Relaxed structures: Ta5VCr2

Biaxial strain was applied to Ta5VCr2 in the (110) plane. Positive strain is tensile. Indices refer to the conventional cell of the ordered crystal (I4/mmm). On the tetragonal axes of the simpler crystal in which Ta and V aren't told apart, (110) is of the type {100}. The atoms and the rest of the lattice relaxed, so that the only stress is the imposed one.

Ta5VCr2 (I4/mmm), relaxed in r2SCAN:
{"group": "I4/mmm", "cell": {"a": 4.427, "c": 12.919}, "sites": [["Cr", "4e", 0, 0, 0.2496], ["Ta", "2a", 0, 0, 0], ["Ta", "8g", 0, 0.5, 0.1329], ["V", "2b", 0, 0, 0.5]]}

Ta5VCr2 (I4/mmm), relaxed in HSEsol:
{"group": "I4/mmm", "cell": {"a": 4.355, "c": 13.04}, "sites": [["Cr", "4e", 0, 0, 0.2485], ["Ta", "2a", 0, 0, 0], ["Ta", "8g", 0, 0.5, 0.1356], ["V", "2b", 0, 0, 0.5]]}

Ta5VCr2 (I4/mmm), +1.5% biaxial strain in the (110) plane, relaxed in r2SCAN:
{"group": "Fmmm", "cell": {"a": 6.151, "b": 6.356, "c": 13.111}, "sites": [["Cr", "8i", 0, 0, 0.2494], ["Ta", "4a", 0, 0, 0], ["Ta", "16j", 0.25, 0.25, 0.1335], ["V", "4b", 0, 0, 0.5]]}

Ta5VCr2 (I4/mmm), +1.5% biaxial strain in the (110) plane, relaxed in PBEsol:
{"group": "Fmmm", "cell": {"a": 6.131, "b": 6.334, "c": 12.908}, "sites": [["Cr", "8i", 0, 0, 0.2499], ["Ta", "4a", 0, 0, 0], ["Ta", "16j", 0.25, 0.25, 0.1323], ["V", "4b", 0, 0, 0.5]]}

Ta5VCr2 (I4/mmm), +1.5% biaxial strain in the (110) plane, relaxed in HSE06:
{"group": "Fmmm", "cell": {"a": 6.119, "b": 6.296, "c": 13.383}, "sites": [["Cr", "8i", 0, 0, 0.2485], ["Ta", "4a", 0, 0, 0], ["Ta", "16j", 0.25, 0.25, 0.1367], ["V", "4b", 0, 0, 0.5]]}

Ta5VCr2 (I4/mmm), +1.5% biaxial strain in the (110) plane, relaxed in HSEsol:
{"group": "Fmmm", "cell": {"a": 6.074, "b": 6.252, "c": 13.235}, "sites": [["Cr", "8i", 0, 0, 0.2487], ["Ta", "4a", 0, 0, 0], ["Ta", "16j", 0.25, 0.25, 0.1362], ["V", "4b", 0, 0, 0.5]]}

Ta5VCr2 (I4/mmm), +3% biaxial strain in the (110) plane, relaxed in r2SCAN:
{"group": "Fmmm", "cell": {"a": 6.072, "b": 6.45, "c": 13.305}, "sites": [["Cr", "8i", 0, 0, 0.2492], ["Ta", "4a", 0, 0, 0], ["Ta", "16j", 0.25, 0.25, 0.1339], ["V", "4b", 0, 0, 0.5]]}

Ta5VCr2 (I4/mmm), +3% biaxial strain in the (110) plane, relaxed in PBEsol:
{"group": "Fmmm", "cell": {"a": 6.042, "b": 6.428, "c": 13.099}, "sites": [["Cr", "8i", 0, 0, 0.2497], ["Ta", "4a", 0, 0, 0], ["Ta", "16j", 0.25, 0.25, 0.1328], ["V", "4b", 0, 0, 0.5]]}

Ta5VCr2 (I4/mmm), +3% biaxial strain in the (110) plane, relaxed in HSE06:
{"group": "Fmmm", "cell": {"a": 6.056, "b": 6.389, "c": 13.581}, "sites": [["Cr", "8i", 0, 0, 0.2484], ["Ta", "4a", 0, 0, 0], ["Ta", "16j", 0.25, 0.25, 0.1371], ["V", "4b", 0, 0, 0.5]]}

Ta5VCr2 (I4/mmm), +3% biaxial strain in the (110) plane, relaxed in HSEsol:
{"group": "Fmmm", "cell": {"a": 6.012, "b": 6.344, "c": 13.43}, "sites": [["Cr", "8i", 0, 0, 0.2486], ["Ta", "4a", 0, 0, 0], ["Ta", "16j", 0.25, 0.25, 0.1367], ["V", "4b", 0, 0, 0.5]]}

Ta5VCr2 (I4/mmm), +4.5% biaxial strain in the (110) plane, relaxed in r2SCAN:
{"group": "Fmmm", "cell": {"a": 6.003, "b": 6.544, "c": 13.499}, "sites": [["Cr", "8i", 0, 0, 0.2491], ["Ta", "4a", 0, 0, 0], ["Ta", "16j", 0.25, 0.25, 0.1342], ["V", "4b", 0, 0, 0.5]]}

Ta5VCr2 (I4/mmm), +4.5% biaxial strain in the (110) plane, relaxed in PBEsol:
{"group": "Fmmm", "cell": {"a": 5.974, "b": 6.521, "c": 13.289}, "sites": [["Cr", "8i", 0, 0, 0.2495], ["Ta", "4a", 0, 0, 0], ["Ta", "16j", 0.25, 0.25, 0.1331], ["V", "4b", 0, 0, 0.5]]}

Ta5VCr2 (I4/mmm), +4.5% biaxial strain in the (110) plane, relaxed in HSE06:
{"group": "Fmmm", "cell": {"a": 5.999, "b": 6.482, "c": 13.779}, "sites": [["Cr", "8i", 0, 0, 0.2483], ["Ta", "4a", 0, 0, 0], ["Ta", "16j", 0.25, 0.25, 0.1376], ["V", "4b", 0, 0, 0.5]]}

Ta5VCr2 (I4/mmm), +4.5% biaxial strain in the (110) plane, relaxed in HSEsol:
{"group": "Fmmm", "cell": {"a": 5.955, "b": 6.437, "c": 13.626}, "sites": [["Cr", "8i", 0, 0, 0.2484], ["Ta", "4a", 0, 0, 0], ["Ta", "16j", 0.25, 0.25, 0.1372], ["V", "4b", 0, 0, 0.5]]}

Ta5VCr2 (I4/mmm), +4.5% biaxial strain in the (110) plane, other dimensions held, relaxed in r2SCAN:
{"group": "Fmmm", "cell": {"a": 6.262, "b": 6.544, "c": 13.499}, "sites": [["Cr", "8i", 0, 0, 0.2489], ["Ta", "4a", 0, 0, 0], ["Ta", "16j", 0.25, 0.25, 0.1343], ["V", "4b", 0, 0, 0.5]]}

Ta5VCr2 (I4/mmm), +4.5% biaxial strain in the (110) plane, other dimensions held, relaxed in PBEsol:
{"group": "Fmmm", "cell": {"a": 6.241, "b": 6.521, "c": 13.289}, "sites": [["Cr", "8i", 0, 0, 0.2494], ["Ta", "4a", 0, 0, 0], ["Ta", "16j", 0.25, 0.25, 0.1331], ["V", "4b", 0, 0, 0.5]]}

Ta5VCr2 (I4/mmm), +4.5% biaxial strain in the (110) plane, other dimensions held, relaxed in HSE06:
{"group": "Fmmm", "cell": {"a": 6.203, "b": 6.482, "c": 13.779}, "sites": [["Cr", "8i", 0, 0, 0.2481], ["Ta", "4a", 0, 0, 0], ["Ta", "16j", 0.25, 0.25, 0.138], ["V", "4b", 0, 0, 0.5]]}

Ta5VCr2 (I4/mmm), +4.5% biaxial strain in the (110) plane, other dimensions held, relaxed in HSEsol:
{"group": "Fmmm", "cell": {"a": 6.159, "b": 6.437, "c": 13.626}, "sites": [["Cr", "8i", 0, 0, 0.2483], ["Ta", "4a", 0, 0, 0], ["Ta", "16j", 0.25, 0.25, 0.1375], ["V", "4b", 0, 0, 0.5]]}
